Crystal record: VSn3Se8 (P-3m1)

VSn3Se8 was built from SnSe2 (P-3m1) by replacing 25% of the Sn by V in an ordered pattern.

r2SCAN+D3(BJ): meta-GGA DFT (VASP), gave the structure
rev-vdW-DF2: plane-wave DFT (VASP), relaxed for itself
BEEF-vdW: plane-wave DFT (VASP), relaxed for itself

Computing times, on virtual CPUs of a shared Intel Xeon server
Method | k-points | One run
r2SCAN+D3(BJ) (VASP) | 5×5×5 | not given
rev-vdW-DF2 (VASP) | 5×5×5 | not given
BEEF-vdW (VASP) | 5×5×5 | not given
HSE06+D3(BJ) (VASP) | 3×3×3 | not given
PBEsol+DMFT (w2dynamics) | 6×6×6 | 11 min on 8 CPUs
One run is the wall time to compute the 12-atom cell from scratch, at fixed geometry with those k-points, plus any analysis of its bands, orbitals and charges, which differs between methods. DMFT's k-points and times are for primitive cells, which can have fewer atoms, and one run covers its bands and all the iterations of its loop.

r2SCAN+D3(BJ) tends to overstate a metal's moments. BEEF-vdW is a GGA with nonlocal correlation for dispersion forces, fitted with surface chemistry in mind. The density of states is a broadened average over interpolated bands, and can be 20% or more from the value at the Fermi level itself. The spins were started parallel, and another order may lie lower.

The crystal is trigonal (P-3m1). Its primitive cell in POSCAR format:
VSn3Se8
1.0
0 0 5.8797
7.6093 0 0
-3.8047 6.5899 0
Se V Sn
8 1 3
Direct
0.2537 0.1575 0.315
0.2537 0.1575 0.8425
0.2679 0.6667 0.3333
0.2537 0.685 0.8425
0.7463 0.315 0.1575
0.7321 0.3333 0.6667
0.7463 0.8425 0.1575
0.7463 0.8425 0.685
0 0 0
0 0 0.5
0 0.5 0
0 0.5 0.5

Method | Formation energy (eV/atom) | Spin moment per atom (μB) | Volume per atom (Å³) | Density of states within 0.4 eV of E_F (states/eV per atom)
r2SCAN+D3(BJ) | −0.481 | 0.12 | 24.57 | 0.53
rev-vdW-DF2 | −0.379 | 0.10 | 24.47 | 0.58
BEEF-vdW | −0.357 | 0.11 | 26.51 | 0.61

It has no band gap in r2SCAN+D3(BJ), and the states at the Fermi level are mainly Se p and V d. Dynamical mean-field theory (PBEsol+DMFT in w2dynamics; U = 4.9 eV and J = 0.64 eV on V d; a static U of 3 eV on Se p) describes the paramagnet at 600 K. Such results depend on U and J, and some true Mott insulators stay metals. The paramagnet is a metal whose quasiparticles are damped, so its mass enhancement is rough. It has a mass enhancement of 2.0 and unscreened d moments of up to 1.4 μB.